Relaxed structures: In2Al3Sb5

In In2Al3Sb5, every Sb atom was replaced by P, As or Bi. Each began in the structure of In2Al3Sb5, and the atoms and the lattice relaxed within its symmetry.

In2Al3Sb5 (R3m), relaxed in PBE (GPAW):
{"group": "R3m", "cell": {"a": 4.504, "c": 55.197}, "sites": [["Al", "3a", 0, 0, 0.4011], ["Al", "3a", 0, 0, 0.5999], ["Al", "3a", 0, 0, 0.7987], ["In", "3a", 0, 0, 0.0009], ["In", "3a", 0, 0, 0.1997], ["Sb", "3a", 0, 0, 0.0526], ["Sb", "3a", 0, 0, 0.2514], ["Sb", "3a", 0, 0, 0.45], ["Sb", "3a", 0, 0, 0.6485], ["Sb", "3a", 0, 0, 0.8473]]}

In2Al3Sb5 (R3m), relaxed in PW91 (VASP):
{"group": "R3m", "cell": {"a": 4.515, "c": 55.342}, "sites": [["Al", "3a", 0, 0, 0.4012], ["Al", "3a", 0, 0, 0.5999], ["Al", "3a", 0, 0, 0.7987], ["In", "3a", 0, 0, 0.0009], ["In", "3a", 0, 0, 0.1997], ["Sb", "3a", 0, 0, 0.0526], ["Sb", "3a", 0, 0, 0.2514], ["Sb", "3a", 0, 0, 0.45], ["Sb", "3a", 0, 0, 0.6485], ["Sb", "3a", 0, 0, 0.8473]]}

In2Al3Sb5 (R3m), relaxed in r2SCAN+D3(BJ) (VASP):
{"group": "R3m", "cell": {"a": 4.452, "c": 54.592}, "sites": [["Al", "3a", 0, 0, 0.4011], ["Al", "3a", 0, 0, 0.5998], ["Al", "3a", 0, 0, 0.7987], ["In", "3a", 0, 0, 0.0009], ["In", "3a", 0, 0, 0.1997], ["Sb", "3a", 0, 0, 0.0525], ["Sb", "3a", 0, 0, 0.2514], ["Sb", "3a", 0, 0, 0.45], ["Sb", "3a", 0, 0, 0.6485], ["Sb", "3a", 0, 0, 0.8473]]}

In2Al3As5 (R3m), relaxed in PBE (GPAW):
{"group": "R3m", "cell": {"a": 4.175, "c": 51.222}, "sites": [["Al", "3a", 0, 0, 0.2015], ["Al", "3a", 0, 0, 0.4001], ["Al", "3a", 0, 0, 0.5986], ["As", "3a", 0, 0, 0.1533], ["As", "3a", 0, 0, 0.3519], ["As", "3a", 0, 0, 0.55], ["As", "3a", 0, 0, 0.7483], ["As", "3a", 0, 0, 0.9469], ["In", "3a", 0, 0, 0.8004], ["In", "3a", 0, 0, 0.999]]}

In2Al3As5 (R3m), relaxed in r2SCAN+D3(BJ) (VASP):
{"group": "R3m", "cell": {"a": 4.112, "c": 50.496}, "sites": [["Al", "3a", 0, 0, 0.2016], ["Al", "3a", 0, 0, 0.4002], ["Al", "3a", 0, 0, 0.5986], ["As", "3a", 0, 0, 0.1534], ["As", "3a", 0, 0, 0.352], ["As", "3a", 0, 0, 0.55], ["As", "3a", 0, 0, 0.7483], ["As", "3a", 0, 0, 0.9468], ["In", "3a", 0, 0, 0.8004], ["In", "3a", 0, 0, 0.9989]]}

In2Al3Bi5 (R3m), relaxed in PW91 (VASP):
{"group": "R3m", "cell": {"a": 4.68, "c": 57.228}, "sites": [["Al", "3a", 0, 0, 0.2014], ["Al", "3a", 0, 0, 0.4002], ["Al", "3a", 0, 0, 0.599], ["Bi", "3a", 0, 0, 0.1527], ["Bi", "3a", 0, 0, 0.3515], ["Bi", "3a", 0, 0, 0.55], ["Bi", "3a", 0, 0, 0.7486], ["Bi", "3a", 0, 0, 0.9473], ["In", "3a", 0, 0, 0.8003], ["In", "3a", 0, 0, 0.999]]}

In2Al3Bi5 (Cm), held on the lattice of In2Al3Sb5, relaxed in PBE (GPAW):
{"group": "Cm", "cell": {"a": 7.803, "b": 4.504, "c": 18.581, "beta": 98.07}, "sites": [["Al", "2a", 0.0995, 0.5, 0.7989], ["Al", "2a", 0.2984, 0.5, 0.3952], ["Al", "2a", 0.4009, 0, 0.203], ["Bi", "2a", 0.0527, 0, 0.1584], ["Bi", "2a", 0.1485, 0.5, 0.945], ["Bi", "2a", 0.2515, 0, 0.7546], ["Bi", "2a", 0.3472, 0.5, 0.5413], ["Bi", "2a", 0.45, 0, 0.3501], ["In", "2a", 0.0013, 0, 0.0036], ["In", "2a", 0.2, 0, 0.5998]]}
